Relaxed structures: YRuPdSi2

One point defect at a time was put into YRuPdSi2: Y-on-Ru antisite; H interstitial. The perfect cell has 25 atoms. Its lattice was held, and the atoms relaxed.

A neutral Y-on-Ru antisite in YRuPdSi2 (I-4m2), 25-atom cell, relaxed in r2SCAN:
{"group": "I-4", "cell": {"a": 9.074, "c": 10.036}, "sites": [["Pd", "2a", 0, 0, 0], ["Pd", "8g", 0.0962, 0.702, 0.5063], ["Ru", "8g", 0.1046, 0.6995, 0.9943], ["Si", "4f", 0, 0.5, 0.6285], ["Si", "8g", 0.099, 0.2078, 0.12], ["Si", "8g", 0.1078, 0.2211, 0.352], ["Y", "2b", 0, 0, 0.5], ["Y", "2c", 0, 0.5, 0.25], ["Y", "8g", 0.0981, 0.2004, 0.7608]]}

A neutral Y-on-Ru antisite in YRuPdSi2 (I-4m2), 25-atom cell, relaxed in PBEsol:
{"group": "I-4", "cell": {"a": 9.009, "c": 9.998}, "sites": [["Pd", "2a", 0, 0, 0], ["Pd", "8g", 0.0963, 0.7021, 0.5062], ["Ru", "8g", 0.1047, 0.6996, 0.9937], ["Si", "4f", 0, 0.5, 0.6295], ["Si", "8g", 0.0981, 0.2079, 0.1209], ["Si", "8g", 0.1077, 0.2212, 0.3525], ["Y", "2b", 0, 0, 0.5], ["Y", "2c", 0, 0.5, 0.25], ["Y", "8g", 0.0984, 0.2003, 0.7601]]}

A neutral H interstitial in YRuPdSi2 (I-4m2), 25-atom cell, relaxed in r2SCAN:
26
Lattice="6.0868 -2.0289 5.0179 6.0868 -2.0289 -5.0179 2.0289 6.0868 5.0179" pbc="T T T"
Ru 8.115 -2.134 -2.472
Pd 6.088 -0.084 -2.493
Y 4.058 -0.078 0.013
Y 8.124 -0.068 -0.005
Y 8.107 3.97 -0.005
Si 10.145 -2.107 1.228
Si 6.092 -2.019 1.241
Si 2.024 1.863 1.241
Si 10.138 1.945 1.225
Si 6.093 1.957 1.225
Pd 8.115 -2.101 2.525
Ru 6.087 -0.051 2.546
Ru 10.144 -0.079 2.529
Pd 4.054 1.953 2.514
Pd 8.116 1.951 2.54
Ru 6.088 3.981 2.529
Si 4.058 -0.078 3.827
Si 8.118 -0.081 3.834
Si 12.175 -0.082 3.819
Si 4.057 3.983 3.819
Si 8.113 3.983 3.834
Y 10.202 1.944 5.027
Y 6.03 1.958 5.027
H 8.116 1.951 5.835
Ru 8.116 1.951 7.508
Pd 6.091 3.978 7.531

A neutral H interstitial in YRuPdSi2 (I-4m2), 25-atom cell, relaxed in PBEsol:
26
Lattice="6.0437 -2.0146 4.9991 6.0437 -2.0146 -4.9991 2.0146 6.0437 4.9991" pbc="T T T"
Ru 8.058 -2.119 -2.462
Pd 6.044 -0.083 -2.482
Y 4.029 -0.077 0.015
Y 8.066 -0.068 -0.002
Y 8.051 3.943 -0.002
Si 10.073 -2.092 1.219
Si 6.049 -2.01 1.231
Si 2.009 1.855 1.231
Si 6.05 1.942 1.216
Si 10.066 1.932 1.216
Pd 8.058 -2.087 2.517
Ru 6.044 -0.051 2.537
Ru 10.072 -0.078 2.52
Pd 4.025 1.939 2.506
Pd 8.058 1.937 2.53
Ru 6.045 3.953 2.52
Si 4.029 -0.077 3.818
Si 8.061 -0.079 3.826
Si 12.089 -0.081 3.81
Si 4.027 3.955 3.81
Si 8.055 3.953 3.826
Y 5.984 1.943 5.007
Y 10.132 1.931 5.007
H 8.058 1.937 5.793
Ru 8.058 1.937 7.48
Pd 6.047 3.949 7.505
